Relaxed structures: CaRu2Ga3

In CaRu2Ga3, every Ca atom was replaced by Sr, Y or La. Each began in the structure of CaRu2Ga3, and the atoms and the lattice relaxed within its symmetry.

CaRu2Ga3 (P6/mmm), relaxed in PBEsol (our DFT code):
{"group": "P6/mmm", "cell": {"a": 5.466, "c": 3.973}, "sites": [["Ca", "1a", 0, 0, 0], ["Ga", "3g", 0, 0.5, 0.5], ["Ru", "2c", "1/3", "2/3", 0]]}

CaRu2Ga3 (P6/mmm), relaxed in LDA (VASP):
{"group": "P6/mmm", "cell": {"a": 5.405, "c": 3.952}, "sites": [["Ca", "1a", 0, 0, 0], ["Ga", "3g", 0, 0.5, 0.5], ["Ru", "2c", "1/3", "2/3", 0]]}

CaRu2Ga3 (P6/mmm), relaxed in MS2 (VASP):
{"group": "P6/mmm", "cell": {"a": 5.513, "c": 3.932}, "sites": [["Ca", "1a", 0, 0, 0], ["Ga", "3g", 0, 0.5, 0.5], ["Ru", "2c", "1/3", "2/3", 0]]}

CaRu2Ga3 (P6/mmm), relaxed in OFR2 (VASP):
{"group": "P6/mmm", "cell": {"a": 5.466, "c": 3.97}, "sites": [["Ca", "1a", 0, 0, 0], ["Ga", "3g", 0, 0.5, 0.5], ["Ru", "2c", "1/3", "2/3", 0]]}

CaRu2Ga3 (P6/mmm), relaxed in HSE06 (our DFT code):
{"group": "P6/mmm", "cell": {"a": 5.588, "c": 3.893}, "sites": [["Ca", "1a", 0, 0, 0], ["Ga", "3g", 0, 0.5, 0.5], ["Ru", "2c", "1/3", "2/3", 0]]}

CaRu2Ga3 (P6/mmm), relaxed in optB88-vdW (CP2K):
{"group": "P6/mmm", "cell": {"a": 5.569, "c": 4.02}, "sites": [["Ca", "1a", 0, 0, 0], ["Ga", "3g", 0, 0.5, 0.5], ["Ru", "2c", "1/3", "2/3", 0]]}

SrRu2Ga3 (P6/mmm), relaxed in PBEsol (our DFT code):
{"group": "P6/mmm", "cell": {"a": 5.649, "c": 3.898}, "sites": [["Ga", "3g", 0, 0.5, 0.5], ["Ru", "2c", "1/3", "2/3", 0], ["Sr", "1a", 0, 0, 0]]}

SrRu2Ga3 (P6/mmm), relaxed in LDA (VASP):
{"group": "P6/mmm", "cell": {"a": 5.6, "c": 3.865}, "sites": [["Ga", "3g", 0, 0.5, 0.5], ["Ru", "2c", "1/3", "2/3", 0], ["Sr", "1a", 0, 0, 0]]}

SrRu2Ga3 (P6/mmm), relaxed in MS2 (VASP):
{"group": "P6/mmm", "cell": {"a": 5.688, "c": 3.878}, "sites": [["Ga", "3g", 0, 0.5, 0.5], ["Ru", "2c", "1/3", "2/3", 0], ["Sr", "1a", 0, 0, 0]]}

SrRu2Ga3 (P6/mmm), relaxed in OFR2 (VASP):
{"group": "P6/mmm", "cell": {"a": 5.664, "c": 3.889}, "sites": [["Ga", "3g", 0, 0.5, 0.5], ["Ru", "2c", "1/3", "2/3", 0], ["Sr", "1a", 0, 0, 0]]}

SrRu2Ga3 (P6/mmm), relaxed in HSE06 (our DFT code):
{"group": "P6/mmm", "cell": {"a": 5.746, "c": 3.846}, "sites": [["Ga", "3g", 0, 0.5, 0.5], ["Ru", "2c", "1/3", "2/3", 0], ["Sr", "1a", 0, 0, 0]]}

YRu2Ga3 (P6/mmm), relaxed in PBEsol (our DFT code):
{"group": "P6/mmm", "cell": {"a": 5.322, "c": 4.078}, "sites": [["Ga", "3g", 0, 0.5, 0.5], ["Ru", "2c", "1/3", "2/3", 0], ["Y", "1a", 0, 0, 0]]}

YRu2Ga3 (P6/mmm), relaxed in LDA (VASP):
{"group": "P6/mmm", "cell": {"a": 5.275, "c": 4.049}, "sites": [["Ga", "3g", 0, 0.5, 0.5], ["Ru", "2c", "1/3", "2/3", 0], ["Y", "1a", 0, 0, 0]]}

YRu2Ga3 (P6/mmm), relaxed in MS2 (VASP):
{"group": "P6/mmm", "cell": {"a": 5.336, "c": 4.072}, "sites": [["Ga", "3g", 0, 0.5, 0.5], ["Ru", "2c", "1/3", "2/3", 0], ["Y", "1a", 0, 0, 0]]}

YRu2Ga3 (P6/mmm), relaxed in OFR2 (VASP):
{"group": "P6/mmm", "cell": {"a": 5.324, "c": 4.076}, "sites": [["Ga", "3g", 0, 0.5, 0.5], ["Ru", "2c", "1/3", "2/3", 0], ["Y", "1a", 0, 0, 0]]}

YRu2Ga3 (P6/mmm), relaxed in HSE06 (our DFT code):
{"group": "P6/mmm", "cell": {"a": 5.404, "c": 4.03}, "sites": [["Ga", "3g", 0, 0.5, 0.5], ["Ru", "2c", "1/3", "2/3", 0], ["Y", "1a", 0, 0, 0]]}

LaRu2Ga3 (P6/mmm), relaxed in LDA (VASP):
{"group": "P6/mmm", "cell": {"a": 5.417, "c": 4.029}, "sites": [["Ga", "3g", 0, 0.5, 0.5], ["La", "1a", 0, 0, 0], ["Ru", "2c", "1/3", "2/3", 0]]}

LaRu2Ga3 (P6/mmm), relaxed in MS2 (VASP):
{"group": "P6/mmm", "cell": {"a": 5.503, "c": 4.006}, "sites": [["Ga", "3g", 0, 0.5, 0.5], ["La", "1a", 0, 0, 0], ["Ru", "2c", "1/3", "2/3", 0]]}

LaRu2Ga3 (P6/mmm), relaxed in OFR2 (VASP):
{"group": "P6/mmm", "cell": {"a": 5.472, "c": 4.052}, "sites": [["Ga", "3g", 0, 0.5, 0.5], ["La", "1a", 0, 0, 0], ["Ru", "2c", "1/3", "2/3", 0]]}

LaRu2Ga3 (P6/mmm), relaxed in optB88-vdW (CP2K):
{"group": "P6/mmm", "cell": {"a": 5.611, "c": 4.075}, "sites": [["Ga", "3g", 0, 0.5, 0.5], ["La", "1a", 0, 0, 0], ["Ru", "2c", "1/3", "2/3", 0]]}

SrRu2Ga3 (P6/mmm), held on the lattice of CaRu2Ga3, relaxed in r2SCAN (our DFT code):
{"group": "P6/mmm", "cell": {"a": 5.509, "c": 3.971}, "sites": [["Ga", "3g", 0, 0.5, 0.5], ["Ru", "2c", "1/3", "2/3", 0], ["Sr", "1a", 0, 0, 0]]}

SrRu2Ga3 (P6/mmm), held on the lattice of CaRu2Ga3, relaxed in PBEsol (our DFT code):
{"group": "P6/mmm", "cell": {"a": 5.466, "c": 3.973}, "sites": [["Ga", "3g", 0, 0.5, 0.5], ["Ru", "2c", "1/3", "2/3", 0], ["Sr", "1a", 0, 0, 0]]}

SrRu2Ga3 (P6/mmm), held on the lattice of CaRu2Ga3, relaxed in LDA (VASP):
{"group": "P6/mmm", "cell": {"a": 5.405, "c": 3.952}, "sites": [["Ga", "3g", 0, 0.5, 0.5], ["Ru", "2c", "1/3", "2/3", 0], ["Sr", "1a", 0, 0, 0]]}

SrRu2Ga3 (P6/mmm), held on the lattice of CaRu2Ga3, relaxed in MS2 (VASP):
{"group": "P6/mmm", "cell": {"a": 5.513, "c": 3.932}, "sites": [["Ga", "3g", 0, 0.5, 0.5], ["Ru", "2c", "1/3", "2/3", 0], ["Sr", "1a", 0, 0, 0]]}

SrRu2Ga3 (P6/mmm), held on the lattice of CaRu2Ga3, relaxed in OFR2 (VASP):
{"group": "P6/mmm", "cell": {"a": 5.465, "c": 3.971}, "sites": [["Ga", "3g", 0, 0.5, 0.5], ["Ru", "2c", "1/3", "2/3", 0], ["Sr", "1a", 0, 0, 0]]}

SrRu2Ga3 (P6/mmm), held on the lattice of CaRu2Ga3, relaxed in HSE06 (our DFT code):
{"group": "P6/mmm", "cell": {"a": 5.588, "c": 3.892}, "sites": [["Ga", "3g", 0, 0.5, 0.5], ["Ru", "2c", "1/3", "2/3", 0], ["Sr", "1a", 0, 0, 0]]}
